Tetragonal NbCo4Mo5 from first principles

NbCo4Mo5 was built from TaW4Mo5 (P4/mmm) by replacing Ta by Nb, then replacing W by Co.

Structure relaxed by r2SCAN in the program VASP. Relaxed separately: PBEsol (VASP) and the machine-learned potential PET-OMat-S.

Computing times, on virtual CPUs of a shared Intel Xeon server
Method | k-points | One run
r2SCAN (VASP) | 10×10×2 | 4.9 min on 16 CPUs
PBEsol (VASP) | 10×10×2 | 3.8 min on 8 CPUs
PET-OMat-S | n/a | under 1 s on 1 CPU
One run is the wall time to compute the 10-atom cell from scratch, at fixed geometry with those k-points, plus any analysis of its bands, orbitals and charges, which differs between methods.

A machine-learned potential finds that this structure, once disturbed, distorts and gains at least 111 meV per atom. r2SCAN tends to overstate a metal's moments. The density of states is a broadened average over interpolated bands, and can be 20% or more from the value at the Fermi level itself. The spins were started parallel, and another order may lie lower.

Property | Method and value
Formation energy (eV/atom) | r2SCAN gives 0.168, PBEsol gives 0.173, PET-OMat-S gives 0.187
Spin moment per atom (μB) | r2SCAN gives 0.89, PBEsol gives 0.08
Volume per atom (Å³) | r2SCAN gives 14.15, PBEsol gives 13.49, PET-OMat-S gives 13.96
Density of states at E_F (states/eV per atom) | r2SCAN gives 0.66, PBEsol gives 1.26

It has no band gap in r2SCAN, and the states at the Fermi level are mainly Mo d and Co d. With 13×13×3 k-points in place of 10×10×2, r2SCAN gives a density of states at E_F of 0.72 states/eV per atom.

At 0 K, PET-OMat-S finds it unstable against strain. In r2SCAN it is unstable against its elements.

data_NbCo4Mo5
_symmetry_space_group_name_H-M 'P4/mmm'
_symmetry_Int_Tables_number 123
_cell_length_a 3.132
_cell_length_b 3.132
_cell_length_c 14.426
_cell_angle_alpha 90
_cell_angle_beta 90
_cell_angle_gamma 90
loop_
_atom_site_label
_atom_site_fract_x
_atom_site_fract_y
_atom_site_fract_z
Mo1 0.5 0.5 0.5
Mo2 0.5 0.5 0.1119
Mo3 0.5 0.5 0.3088
Nb1 0 0 0
Co1 0 0 0.2093
Co2 0 0 0.4035